Relaxed structures from a DFT study of interstitial Zn in Sb2Te3 (R-3m)

They can include metastable forms and reference structures, such as a clean host or a free molecule. Learned potentials proposed many of the starting structures, and made any amorphous part.

A periodic cell (Sb20Te30Zn), relaxed in r2SCAN+rVV10:
51
Lattice="10.7161 -3.7122 0 -4.2864 2.4748 -10.3073 0 14.8487 0" pbc="T T T"
Te 2.173 6.199 -10.299
Te 6.433 6.22 -10.292
Te -2.145 13.657 -10.288
Zn 4.292 13.458 -8.84
Sb 4.342 4.912 -8.389
Sb 0.004 4.992 -8.387
Sb -2.057 8.665 -8.402
Sb 6.47 1.322 -8.336
Sb 2.124 1.366 -8.329
Sb 2.314 8.576 -8.318
Sb 6.524 8.578 -8.268
Sb -2.193 16.16 -8.337
Sb 0.065 12.482 -8.218
Sb 4.155 11.072 -7.836
Te 4.26 0.162 -6.695
Te -2.168 3.772 -6.655
Te 2.102 3.788 -6.657
Te 6.475 3.771 -6.651
Te 0.045 7.469 -6.666
Te 4.314 7.303 -6.622
Te -2.123 11.127 -6.63
Te -0.053 14.989 -6.619
Te 6.588 11.155 -6.368
Te 1.849 11.409 -6.184
Te 8.586 2.312 -3.812
Te 6.446 6.179 -3.766
Te 0.056 9.803 -3.761
Te 6.429 -1.217 -3.735
Te 0.043 2.5 -3.73
Te 4.339 2.545 -3.701
Te 2.182 6.233 -3.655
Te 4.275 9.907 -3.721
Te 8.651 9.885 -3.718
Te 2.175 13.721 -3.713
Sb 8.619 4.918 -2.163
Sb 8.587 -2.447 -2.079
Sb 4.25 12.448 -2.056
Sb 2.226 1.342 -2.039
Sb 6.43 1.253 -1.989
Sb -0.009 4.971 -2.032
Sb 4.315 5.038 -1.966
Sb 6.49 8.654 -2.023
Sb 0.014 12.339 -2.003
Sb 2.216 8.714 -1.948
Te 8.599 7.238 -0.341
Te 8.572 0.004 -0.057
Te -0.009 0.012 -0.039
Te 4.249 0.05 -0.026
Te 2.158 3.775 -0.032
Te 4.368 7.485 -0.005
Te 6.414 11.159 -0.037

A periodic cell (Sb20Te30Zn, charge +2), relaxed in HSE06:
51
Lattice="10.7161 -3.7122 0 -4.2864 2.4748 -10.3073 0 14.8487 0" pbc="T T T"
Te -4.269 2.48 -10.299
Te 4.321 2.572 -10.271
Te -0.035 9.864 -10.288
Te 2.115 13.616 -10.268
Sb 2.284 1.376 -8.496
Sb -2.161 8.435 -8.504
Sb 4.157 12.476 -8.521
Sb 6.403 8.64 -8.423
Sb -2.137 16.137 -8.421
Sb 6.443 1.2 -8.275
Sb 0.043 4.929 -8.333
Sb 2.113 8.634 -8.31
Sb 0.032 12.295 -8.332
Sb 4.306 5.023 -8.25
Te 4.254 0.023 -6.711
Te -2.141 3.713 -6.674
Te 2.156 3.74 -6.653
Te 6.425 3.718 -6.655
Te -0.046 7.408 -6.687
Te -2.189 11.08 -6.7
Te 2.133 11.143 -6.692
Te 6.415 11.142 -6.73
Te 0.013 14.861 -6.716
Te 4.274 7.49 -6.637
Zn -2.149 13.586 -5.862
Te 4.31 2.46 -3.672
Te 8.589 2.469 -3.671
Te 2.185 6.168 -3.685
Te 4.288 9.884 -3.655
Te 2.165 13.57 -3.665
Te 6.475 -1.202 -3.631
Te 0.01 2.475 -3.638
Te 6.432 6.164 -3.641
Te 0.012 9.873 -3.621
Te 8.572 9.926 -3.284
Sb 2.147 1.195 -2.066
Sb 0.051 5.022 -2.064
Sb 6.429 1.297 -1.974
Sb 4.303 4.927 -1.971
Sb 8.563 4.944 -1.976
Sb 2.113 8.663 -1.987
Sb 4.259 12.411 -2.042
Sb 8.563 -2.278 -1.886
Sb 6.287 8.589 -1.929
Sb 0.081 12.269 -1.814
Te 4.3 0.001 -0.013
Te 2.138 3.661 -0.011
Te 6.428 3.718 0.001
Te 10.709 3.697 -0.015
Te 8.569 7.413 -0.007
Te 2.19 11.111 -0.012

A periodic cell (Sb20Te30Zn, charge +1, net moment 1 μB), relaxed in HSE06:
51
Lattice="10.7161 -3.7122 0 -4.2864 2.4748 -10.3073 0 14.8487 0" pbc="T T T"
Te -0.017 9.887 -10.279
Te 2.154 13.636 -10.266
Sb 6.458 8.636 -8.532
Sb 4.284 4.877 -8.379
Sb 2.115 8.693 -8.351
Sb 0.051 12.42 -8.361
Sb 4.276 12.378 -8.354
Sb -2.096 16.112 -8.364
Sb 6.429 1.19 -8.334
Sb 2.149 1.257 -8.267
Sb 0.007 4.96 -8.343
Sb -2.175 8.572 -8.344
Te -2.152 3.725 -6.657
Te 6.389 3.673 -6.677
Te -0.032 7.446 -6.677
Te 4.332 7.431 -6.707
Te -2.192 11.149 -6.723
Te 6.435 11.113 -6.726
Te 2.112 11.163 -6.671
Te 4.269 0.013 -6.648
Te 2.137 3.745 -6.646
Te -0.011 14.868 -6.647
Zn 6.438 8.658 -5.157
Te 0.007 2.441 -3.665
Te 4.298 2.461 -3.653
Te 8.592 2.459 -3.663
Te 2.155 6.168 -3.664
Te 6.473 -1.2 -3.634
Te 6.425 6.208 -3.585
Te 0.032 9.873 -3.641
Te 4.338 9.882 -3.591
Te 8.53 9.892 -3.602
Te 2.177 13.589 -3.634
Sb 2.137 1.224 -1.969
Sb 6.432 1.284 -1.975
Sb -0.003 4.929 -2.043
Sb 8.587 4.945 -1.958
Sb 2.092 8.616 -1.951
Sb 0.03 12.342 -1.958
Sb 4.32 12.459 -1.969
Sb 8.577 -2.4 -1.932
Sb 4.237 4.922 -1.947
Sb 6.401 8.687 -1.78
Te 4.289 0.018 0
Te 8.574 0 -0.002
Te 2.141 3.692 -0.003
Te 6.423 3.733 -0.002
Te -0.01 7.398 -0.046
Te 8.574 7.423 -0.002
Te 2.161 11.148 -0.031
Te 0.008 14.828 -0.002

A periodic cell (Sb20Te30Zn), relaxed in HSE06:
51
Lattice="10.7161 -3.7122 0 -4.2864 2.4748 -10.3073 0 14.8487 0" pbc="T T T"
Te -0.005 2.5 -10.301
Te -0.022 9.872 -10.28
Te 2.158 13.654 -10.261
Sb 6.463 8.624 -8.525
Sb 4.259 4.864 -8.386
Sb -2.156 8.588 -8.363
Sb 2.115 8.682 -8.355
Sb 0.054 12.412 -8.371
Sb 4.288 12.391 -8.372
Sb 6.426 1.206 -8.333
Sb 2.139 1.26 -8.26
Sb 0.012 4.961 -8.342
Sb -2.114 16.117 -8.347
Te 4.257 0.02 -6.651
Te -2.153 3.743 -6.651
Te 6.378 3.674 -6.689
Te -0.03 7.447 -6.687
Te 4.342 7.426 -6.722
Te -2.176 11.131 -6.733
Te 6.425 11.106 -6.74
Te 2.116 11.171 -6.691
Te 2.125 3.752 -6.63
Te -0.015 14.864 -6.646
Zn 6.441 8.657 -5.159
Te 0.02 2.433 -3.679
Te 4.299 2.443 -3.661
Te 8.602 2.452 -3.66
Te 2.158 6.171 -3.663
Te 6.483 -1.2 -3.622
Te 6.435 6.216 -3.57
Te 0.028 9.864 -3.621
Te 4.325 9.901 -3.583
Te 8.52 9.896 -3.587
Te 2.176 13.587 -3.626
Sb 2.134 1.222 -1.97
Sb 6.434 1.269 -1.975
Sb 0.004 4.927 -2.048
Sb 4.256 4.917 -1.964
Sb 0.031 12.353 -1.954
Sb 4.3 12.443 -1.95
Sb 8.601 -2.388 -1.925
Sb 8.573 4.932 -1.941
Sb 2.092 8.626 -1.941
Sb 6.395 8.699 -1.787
Te 8.573 0 -0.002
Te 2.15 3.684 -0.01
Te 6.413 3.735 -0.002
Te -0.014 7.382 -0.05
Te 8.575 7.423 -0.002
Te 2.166 11.162 -0.03
Te 0.018 14.826 -0.002

A periodic cell (Sb20Te30Zn, charge +2), relaxed in DD-RSH-CAM:
51
Lattice="10.7161 -3.7122 0 -4.2864 2.4748 -10.3073 0 14.8487 0" pbc="T T T"
Te -4.269 2.483 -10.3
Te 4.332 2.586 -10.271
Te 2.142 6.193 -10.306
Te -0.039 9.86 -10.286
Te 2.107 13.623 -10.274
Sb 2.286 1.374 -8.493
Sb -2.162 8.435 -8.499
Sb 4.156 12.475 -8.516
Sb 6.4 8.64 -8.419
Sb -2.138 16.138 -8.416
Sb 6.44 1.205 -8.27
Sb 0.041 4.931 -8.325
Sb 2.114 8.636 -8.305
Sb 0.035 12.297 -8.327
Sb 4.305 5.022 -8.242
Te 4.248 0.021 -6.68
Te -0.049 7.413 -6.657
Te -2.192 11.052 -6.688
Te 2.136 11.143 -6.661
Te 6.388 11.156 -6.715
Te 0.035 14.88 -6.7
Te -2.142 3.714 -6.644
Te 2.153 3.736 -6.623
Te 6.426 3.723 -6.623
Te 4.271 7.492 -6.606
Zn -2.149 13.585 -5.859
Te 6.477 -1.201 -3.659
Te 0.01 2.473 -3.669
Te 4.313 2.457 -3.705
Te 8.59 2.467 -3.701
Te 2.19 6.168 -3.717
Te 6.434 6.162 -3.67
Te 0.011 9.873 -3.65
Te 4.291 9.883 -3.686
Te 2.161 13.566 -3.696
Te 8.576 9.929 -3.259
Sb 2.147 1.195 -2.074
Sb 0.053 5.018 -2.071
Sb 6.43 1.295 -1.981
Sb 4.3 4.925 -1.981
Sb 8.563 4.942 -1.984
Sb 2.115 8.66 -1.996
Sb 4.26 12.41 -2.05
Sb 8.562 -2.27 -1.88
Sb 6.282 8.586 -1.928
Sb 0.091 12.267 -1.816
Te 4.3 0.003 -0.014
Te 2.137 3.65 -0.016
Te -0.008 7.408 -0.017
Te 8.565 7.412 -0.007
Te 2.199 11.107 -0.008

A periodic cell (Sb20Te30Zn, charge +1, net moment 1 μB), relaxed in DD-RSH-CAM:
51
Lattice="10.7161 -3.7122 0 -4.2864 2.4748 -10.3073 0 14.8487 0" pbc="T T T"
Te -0.023 9.887 -10.281
Te 2.155 13.645 -10.267
Sb 6.457 8.637 -8.528
Sb 4.282 4.873 -8.375
Sb 0.055 12.424 -8.359
Sb 4.267 12.383 -8.352
Sb -2.091 16.116 -8.361
Sb 6.428 1.192 -8.326
Sb 2.147 1.26 -8.258
Sb 0.007 4.961 -8.333
Sb -2.175 8.567 -8.343
Sb 2.108 8.697 -8.349
Te 4.314 7.423 -6.695
Te -2.179 11.142 -6.711
Te 6.434 11.129 -6.714
Te 4.268 0.014 -6.617
Te -2.153 3.728 -6.624
Te 2.134 3.75 -6.612
Te 6.387 3.674 -6.649
Te -0.034 7.447 -6.648
Te 2.11 11.164 -6.641
Te -0.015 14.867 -6.617
Zn 6.438 8.658 -5.157
Te 6.476 -1.201 -3.662
Te 0.01 2.436 -3.699
Te 4.299 2.457 -3.686
Te 8.594 2.458 -3.693
Te 2.159 6.168 -3.694
Te 0.034 9.871 -3.672
Te 2.178 13.587 -3.663
Te 6.427 6.192 -3.597
Te 4.325 9.89 -3.603
Te 8.548 9.899 -3.614
Sb -0.002 4.926 -2.052
Sb 2.137 1.223 -1.979
Sb 6.433 1.283 -1.984
Sb 8.595 4.94 -1.961
Sb 2.089 8.613 -1.953
Sb 0.037 12.338 -1.96
Sb 4.32 12.464 -1.971
Sb 8.579 -2.396 -1.936
Sb 4.232 4.918 -1.95
Sb 6.402 8.686 -1.784
Te 4.293 0.023 0
Te 8.574 0 -0.002
Te 2.137 3.686 -0.004
Te 6.424 3.732 -0.002
Te -0.01 7.389 -0.044
Te 8.574 7.423 -0.002
Te 2.167 11.147 -0.029
Te 0.007 14.829 -0.002

A periodic cell (Sb20Te30Zn), relaxed in DD-RSH-CAM:
51
Lattice="10.7161 -3.7122 0 -4.2864 2.4748 -10.3073 0 14.8487 0" pbc="T T T"
Te -0.002 2.503 -10.302
Te -0.027 9.872 -10.283
Te 2.157 13.663 -10.26
Sb 6.461 8.626 -8.524
Sb 4.258 4.86 -8.38
Sb -2.158 8.581 -8.361
Sb 2.108 8.689 -8.352
Sb 0.056 12.416 -8.369
Sb 4.278 12.395 -8.37
Sb 6.424 1.207 -8.324
Sb 2.137 1.265 -8.25
Sb 0.012 4.961 -8.331
Sb -2.107 16.121 -8.342
Te 6.376 3.676 -6.658
Te -0.032 7.446 -6.659
Te 4.324 7.421 -6.71
Te -2.168 11.126 -6.721
Te 6.422 11.119 -6.727
Te 2.113 11.175 -6.658
Te 4.256 0.019 -6.622
Te -2.155 3.747 -6.615
Te 2.122 3.759 -6.59
Te -0.017 14.862 -6.615
Zn 6.441 8.657 -5.159
Te 6.485 -1.202 -3.653
Te 0.022 2.427 -3.719
Te 4.301 2.439 -3.697
Te 8.604 2.453 -3.689
Te 2.16 6.173 -3.694
Te 0.031 9.859 -3.653
Te 2.178 13.588 -3.654
Te 6.437 6.203 -3.583
Te 4.317 9.905 -3.595
Te 8.537 9.901 -3.598
Sb 0.005 4.921 -2.058
Sb 2.135 1.222 -1.982
Sb 6.436 1.268 -1.984
Sb 4.25 4.913 -1.969
Sb 0.038 12.346 -1.958
Sb 4.302 12.45 -1.953
Sb 8.602 -2.383 -1.931
Sb 8.583 4.927 -1.943
Sb 2.089 8.621 -1.943
Sb 6.397 8.697 -1.788
Te -0.013 7.373 -0.05
Te 8.573 0 -0.002
Te 2.147 3.681 -0.009
Te 6.414 3.734 -0.001
Te 8.575 7.423 -0.002
Te 2.171 11.162 -0.027
Te 0.017 14.827 -0.002
